Relaxed structures: PdCoO2

A uniaxial stress strained PdCoO2 along [1-100]. Positive strain is tensile. The atoms and the rest of the lattice relaxed, so that the only stress is the imposed one.

PdCoO2 (R-3m), -0.75% uniaxial strain along [1-100], relaxed in r2SCAN:
{"group": "C2/m", "cell": {"a": 4.857, "b": 2.833, "c": 6.141, "beta": 105.24}, "sites": [["Co", "2a", 0, 0, 0], ["O", "4i", 0.1117, 0.5, 0.8376], ["Pd", "2d", 0, 0.5, 0.5]]}

PdCoO2 (R-3m), -0.75% uniaxial strain along [1-100], relaxed in PBEsol:
{"group": "C2/m", "cell": {"a": 4.839, "b": 2.822, "c": 6.101, "beta": 105.28}, "sites": [["Co", "2a", 0, 0, 0], ["O", "4i", 0.1117, 0.5, 0.8374], ["Pd", "2d", 0, 0.5, 0.5]]}

PdCoO2 (R-3m), -0.75% uniaxial strain along [1-100], relaxed in HSE06:
{"group": "C2/m", "cell": {"a": 4.859, "b": 2.832, "c": 6.094, "beta": 105.36}, "sites": [["Co", "2a", 0, 0, 0], ["O", "4i", 0.1118, 0.5, 0.8375], ["Pd", "2d", 0, 0.5, 0.5]]}

PdCoO2 (R-3m), +0.75% uniaxial strain along [1-100], relaxed in r2SCAN:
{"group": "C2/m", "cell": {"a": 4.931, "b": 2.818, "c": 6.137, "beta": 105.57}, "sites": [["Co", "2a", 0, 0, 0], ["O", "4i", 0.1135, 0.5, 0.8382], ["Pd", "2d", 0, 0.5, 0.5]]}

PdCoO2 (R-3m), +0.75% uniaxial strain along [1-100], relaxed in PBEsol:
{"group": "C2/m", "cell": {"a": 4.912, "b": 2.808, "c": 6.095, "beta": 105.63}, "sites": [["Co", "2a", 0, 0, 0], ["O", "4i", 0.1134, 0.5, 0.8381], ["Pd", "2d", 0, 0.5, 0.5]]}

PdCoO2 (R-3m), +0.75% uniaxial strain along [1-100], relaxed in HSE06:
{"group": "C2/m", "cell": {"a": 4.932, "b": 2.821, "c": 6.091, "beta": 105.7}, "sites": [["Co", "2a", 0, 0, 0], ["O", "4i", 0.1134, 0.5, 0.8382], ["Pd", "2d", 0, 0.5, 0.5]]}

PdCoO2 (R-3m), +1.5% uniaxial strain along [1-100], relaxed in r2SCAN:
{"group": "C2/m", "cell": {"a": 4.967, "b": 2.811, "c": 6.135, "beta": 105.73}, "sites": [["Co", "2a", 0, 0, 0], ["O", "4i", 0.1143, 0.5, 0.8385], ["Pd", "2d", 0, 0.5, 0.5]]}

PdCoO2 (R-3m), +1.5% uniaxial strain along [1-100], relaxed in PBEsol:
{"group": "C2/m", "cell": {"a": 4.948, "b": 2.801, "c": 6.091, "beta": 105.79}, "sites": [["Co", "2a", 0, 0, 0], ["O", "4i", 0.1142, 0.5, 0.8384], ["Pd", "2d", 0, 0.5, 0.5]]}

PdCoO2 (R-3m), +1.5% uniaxial strain along [1-100], relaxed in HSE06:
{"group": "C2/m", "cell": {"a": 4.969, "b": 2.816, "c": 6.089, "beta": 105.87}, "sites": [["Co", "2a", 0, 0, 0], ["O", "4i", 0.1142, 0.5, 0.8385], ["Pd", "2d", 0, 0.5, 0.5]]}

PdCoO2 (R-3m), +1.5% uniaxial strain along [1-100], relaxed in HISS:
{"group": "C2/m", "cell": {"a": 4.954, "b": 2.807, "c": 6.073, "beta": 105.87}, "sites": [["Co", "2a", 0, 0, 0], ["O", "4i", 0.1141, 0.5, 0.8386], ["Pd", "2d", 0, 0.5, 0.5]]}

PdCoO2 (R-3m), +1.5% uniaxial strain along [1-100], other dimensions held, relaxed in r2SCAN:
{"group": "C2/m", "cell": {"a": 4.967, "b": 2.825, "c": 6.146, "beta": 105.63}, "sites": [["Co", "2a", 0, 0, 0], ["O", "4i", 0.1141, 0.5, 0.8387], ["Pd", "2d", 0, 0.5, 0.5]]}

PdCoO2 (R-3m), +1.5% uniaxial strain along [1-100], other dimensions held, relaxed in PBEsol:
{"group": "C2/m", "cell": {"a": 4.948, "b": 2.815, "c": 6.105, "beta": 105.68}, "sites": [["Co", "2a", 0, 0, 0], ["O", "4i", 0.114, 0.5, 0.8386], ["Pd", "2d", 0, 0.5, 0.5]]}

PdCoO2 (R-3m), +1.5% uniaxial strain along [1-100], other dimensions held, relaxed in HSE06:
{"group": "C2/m", "cell": {"a": 4.969, "b": 2.826, "c": 6.099, "beta": 105.76}, "sites": [["Co", "2a", 0, 0, 0], ["O", "4i", 0.1141, 0.5, 0.8386], ["Pd", "2d", 0, 0.5, 0.5]]}
